Relaxed structures: WS2

In a sheet of WS2, one S atom in 24 was replaced by P, Cl or Br. All runs used one cell of 36 atoms, in which the atoms and the in-plane lattice relaxed.

P substituting for S in a sheet of WS2, 1 in 24, spin-polarized, relaxed in PBE (GPAW):
36
Lattice="-9.5718 5.5263 0 0 -11.0526 0 0 0 16.1453" pbc="T T F"
P 0 -9.21 6.439
S -3.184 -9.21 6.505
S -1.593 -6.453 6.505
S -7.981 -6.442 6.505
S -4.791 -6.445 6.503
S -6.388 -3.683 6.505
S -3.191 -3.684 6.504
S 0 -3.69 6.503
S -7.979 -0.927 6.505
S -4.781 -0.918 6.503
S -1.591 -0.916 6.505
S -6.381 1.842 6.504
W -1.585 -10.125 8.075
W -3.196 -7.365 8.073
W 0 -7.38 8.075
W -7.987 -4.599 8.075
W -4.787 -4.602 8.075
W -1.597 -4.608 8.075
W -6.376 -1.839 8.073
W -3.187 -1.842 8.075
W 0 -1.848 8.073
W -7.975 0.918 8.075
W -4.785 0.924 8.075
W -6.384 3.684 8.075
S -3.194 -9.203 9.645
S -4.789 -6.446 9.643
S -1.603 -6.448 9.645
S -6.378 -3.677 9.645
S -3.191 -3.684 9.643
S 0 -3.687 9.643
S -7.969 -0.922 9.645
S -4.783 -0.919 9.643
S -1.591 -0.927 9.645
S -6.381 1.842 9.643
S -7.981 4.599 9.645
S 0 -9.21 9.655

Cl substituting for S in a sheet of WS2, 1 in 24, relaxed in PBE (GPAW):
36
Lattice="-9.5807 5.5314 0 0 -11.0629 0 0 0 16.1453" pbc="T T F"
Cl 0 -9.219 6.419
S -4.777 -6.461 6.514
S -1.601 -6.44 6.501
S -6.373 -3.691 6.501
S -3.194 -3.688 6.512
S 0 -3.672 6.514
S -7.98 -0.908 6.501
S -4.803 -0.929 6.514
S -1.607 -0.932 6.501
S -6.387 1.844 6.512
S -3.208 1.841 6.501
S -7.974 4.599 6.501
W -6.387 -7.367 8.076
W -3.176 -7.385 8.077
W 0 -7.322 8.079
W -7.938 -4.636 8.079
W -4.797 -4.614 8.076
W -1.59 -4.613 8.076
W -6.405 -1.854 8.077
W -3.194 -1.836 8.076
W 0 -1.823 8.077
W -7.991 0.918 8.076
W -4.784 0.918 8.076
W -1.643 0.895 8.079
S 0 -9.219 9.587
S -4.78 -6.459 9.642
S -3.194 -3.688 9.643
S 0 -3.675 9.642
S -4.801 -0.928 9.642
S -6.387 1.844 9.643
S -7.974 -6.45 9.653
S -1.589 -6.446 9.653
S -6.385 -3.698 9.653
S -7.991 -0.915 9.653
S -1.607 -0.919 9.653
S -3.196 1.834 9.653

Br substituting for S in a sheet of WS2, 1 in 24, relaxed in PBE (GPAW):
36
Lattice="-9.5838 5.5332 0 0 -11.0664 0 0 0 16.1453" pbc="T T F"
Br 0 -9.222 6.203
S -4.78 -6.463 6.524
S -1.61 -6.426 6.504
S -6.357 -3.693 6.504
S -3.195 -3.689 6.523
S 0 -3.675 6.524
S -7.974 -0.893 6.504
S -4.804 -0.929 6.524
S -1.617 -0.948 6.504
S -6.389 1.844 6.523
S -3.227 1.841 6.504
S -7.967 4.585 6.504
W -6.386 -7.374 8.089
W -3.176 -7.388 8.082
W 0 -7.314 8.07
W -7.931 -4.643 8.07
W -4.794 -4.615 8.089
W -1.593 -4.61 8.089
W -6.407 -1.855 8.082
W -3.197 -1.841 8.089
W 0 -1.823 8.082
W -7.991 0.923 8.089
W -4.79 0.918 8.089
W -1.653 0.89 8.07
S 0 -9.222 9.556
S -4.778 -6.463 9.655
S -1.587 -6.451 9.658
S -7.978 -6.448 9.658
S -6.391 -3.7 9.658
S -3.195 -3.689 9.66
S 0 -3.673 9.655
S -7.997 -0.918 9.658
S -4.806 -0.93 9.655
S -1.606 -0.915 9.658
S -6.389 1.844 9.66
S -3.193 1.833 9.658
